Relaxed structures: NaLaRu2O6

In NaLaRu2O6, every Na atom was replaced by Li or K. Each began in the structure of NaLaRu2O6, and the atoms and the lattice relaxed within its symmetry.

NaLaRu2O6 (P4/mmm), spin-polarized, unstable to distortion according to a learned potential, relaxed in PBE (Quantum ESPRESSO):
{"group": "P4/mmm", "cell": {"a": 3.972, "c": 7.727}, "sites": [["La", "1c", 0.5, 0.5, 0], ["Na", "1d", 0.5, 0.5, 0.5], ["O", "1a", 0, 0, 0], ["O", "1b", 0, 0, 0.5], ["O", "4i", 0, 0.5, 0.2246], ["Ru", "2g", 0, 0, 0.2586]]}
